Relaxed structures: Ti

Hydrostatic pressure was applied to Ti. The atoms and the lattice relaxed at each pressure.

Ti (Fm-3m), at 4 GPa, relaxed in PBEsol (our DFT code):
{"group": "Fm-3m", "cell": {"a": 4.012}, "sites": [["Ti", "4a", 0, 0, 0]]}

Ti (Fm-3m), at 4 GPa, relaxed in PBE (VASP):
{"group": "Fm-3m", "cell": {"a": 4.063}, "sites": [["Ti", "4a", 0, 0, 0]]}

Ti (Fm-3m), at 4 GPa, relaxed in r2SCAN (our DFT code):
{"group": "Fm-3m", "cell": {"a": 4.064}, "sites": [["Ti", "4a", 0, 0, 0]]}

Ti (Fm-3m), at 4 GPa, relaxed in LDA (CP2K):
{"group": "Fm-3m", "cell": {"a": 3.969}, "sites": [["Ti", "4a", 0, 0, 0]]}

Ti (Fm-3m), at 8 GPa, relaxed in PBEsol (our DFT code):
{"group": "Fm-3m", "cell": {"a": 3.972}, "sites": [["Ti", "4a", 0, 0, 0]]}

Ti (Fm-3m), at 8 GPa, relaxed in PBE (VASP):
{"group": "Fm-3m", "cell": {"a": 4.021}, "sites": [["Ti", "4a", 0, 0, 0]]}

Ti (Fm-3m), at 8 GPa, relaxed in r2SCAN (our DFT code):
{"group": "Fm-3m", "cell": {"a": 4.023}, "sites": [["Ti", "4a", 0, 0, 0]]}

Ti (Fm-3m), at 8 GPa, relaxed in LDA (CP2K):
{"group": "Fm-3m", "cell": {"a": 3.932}, "sites": [["Ti", "4a", 0, 0, 0]]}

Ti (Fm-3m), at 12 GPa, relaxed in PBEsol (our DFT code):
{"group": "Fm-3m", "cell": {"a": 3.937}, "sites": [["Ti", "4a", 0, 0, 0]]}

Ti (Fm-3m), at 12 GPa, relaxed in PBE (VASP):
{"group": "Fm-3m", "cell": {"a": 3.983}, "sites": [["Ti", "4a", 0, 0, 0]]}

Ti (Fm-3m), at 12 GPa, relaxed in r2SCAN (our DFT code):
{"group": "Fm-3m", "cell": {"a": 3.986}, "sites": [["Ti", "4a", 0, 0, 0]]}

Ti (Fm-3m), at 12 GPa, relaxed in LDA (CP2K):
{"group": "Fm-3m", "cell": {"a": 3.899}, "sites": [["Ti", "4a", 0, 0, 0]]}
